Relaxed structures from a DFT study of B on O's site in BeO (P63mc)

They can include metastable forms and reference structures, such as a clean host or a free molecule. Learned potentials proposed many of the starting structures, and made any amorphous part.

A periodic cell (BBe52O51, charge +4, net moment 1 μB), relaxed in r2SCAN with forces of up to 0.13 eV/Å left:
104
Lattice="6.7271 6.991 0 -2.6908 9.3213 0 4.0363 2.3303 8.741" pbc="T T T"
O 1.347 3.88 1.63
O 0.025 6.227 1.622
O 2.732 6.232 1.647
O 5.392 6.358 1.61
O 4.167 8.481 1.613
O 6.639 8.495 1.614
O -1.329 8.55 1.623
O 1.35 8.573 1.597
O -0.011 10.88 1.623
O 2.719 10.864 1.618
O 5.395 10.896 1.625
O 1.362 13.183 1.598
O 4.041 13.236 1.616
Be 4.017 5.333 2.01
Be 2.594 7.798 2.019
B 5.45 7.806 2.029
Be 1.356 10.126 2.148
Be 2.723 12.424 2.145
Be 2.685 3.094 2.153
Be 1.324 5.431 2.164
Be 0.01 7.766 2.152
Be -1.285 10.058 2.176
Be 4.068 10.183 2.173
Be 6.719 10.168 2.175
Be 5.399 12.459 2.155
Be 4.122 14.743 2.173
Be 4.004 6.969 3.321
O 5.338 7.739 3.619
O 2.704 3.125 3.816
O 1.333 5.427 3.816
O 4.061 5.512 3.775
O 2.771 7.746 3.775
O 0.038 7.776 3.802
O 8.079 7.771 3.802
O 1.367 10.104 3.798
O 4.046 10.142 3.8
O 6.727 10.085 3.8
O 5.397 12.433 3.803
O 2.699 12.457 3.794
O 4.085 14.75 3.803
Be 4.061 3.845 4.326
Be 1.33 3.88 4.327
Be 0.024 10.868 4.317
Be 2.688 10.918 4.349
Be 5.54 6.085 4.447
Be 1.302 8.592 4.364
Be 6.82 8.589 4.361
Be 3.998 8.743 4.447
Be 5.402 10.912 4.362
Be 4.07 13.181 4.353
Be 6.708 13.217 4.355
Be 5.43 15.533 4.361
Be 2.534 6.14 4.483
O 4.044 3.905 5.974
O 2.69 6.212 6.024
O 5.399 6.222 5.991
O 6.733 8.547 5.969
O 1.374 8.555 5.979
O 4.056 8.56 5.989
O 9.429 8.558 5.989
O 2.701 10.892 5.987
O 5.397 10.884 5.997
O 8.085 10.876 5.997
O 4.047 13.217 5.991
O 6.743 13.208 5.994
O 5.404 15.544 5.994
Be 2.703 3.115 6.277
Be 4.046 5.446 6.545
Be 5.4 7.781 6.539
Be 8.086 7.765 6.511
Be 1.372 10.109 6.516
Be 4.049 10.135 6.546
Be 6.725 10.107 6.517
Be 2.717 12.434 6.518
Be 5.394 12.443 6.527
Be 4.075 14.752 6.546
Be 6.751 14.758 6.524
Be 2.697 7.786 6.554
Be 8.057 12.432 6.555
O 4.048 5.436 8.186
O 6.74 5.443 8.178
O 2.71 7.777 8.182
O 5.405 7.776 8.179
O 8.097 7.788 8.187
O 4.041 10.113 8.176
O 6.755 10.102 8.191
O 2.684 12.443 8.178
O 5.394 12.443 8.177
O 8.095 12.414 8.195
O 6.749 14.764 8.171
O 8.079 17.112 8.176
Be 4.17 3.963 8.707
Be 5.414 6.235 8.715
Be 9.442 8.441 8.678
Be 6.735 8.547 8.674
Be 4.051 8.56 8.711
Be 2.706 10.883 8.708
Be 5.357 10.905 8.676
Be 7.996 10.936 8.688
Be 4.063 13.215 8.706
Be 6.73 13.224 8.706
Be 9.433 13.227 8.717
Be 5.399 15.501 8.675
Be 8.091 15.528 8.706
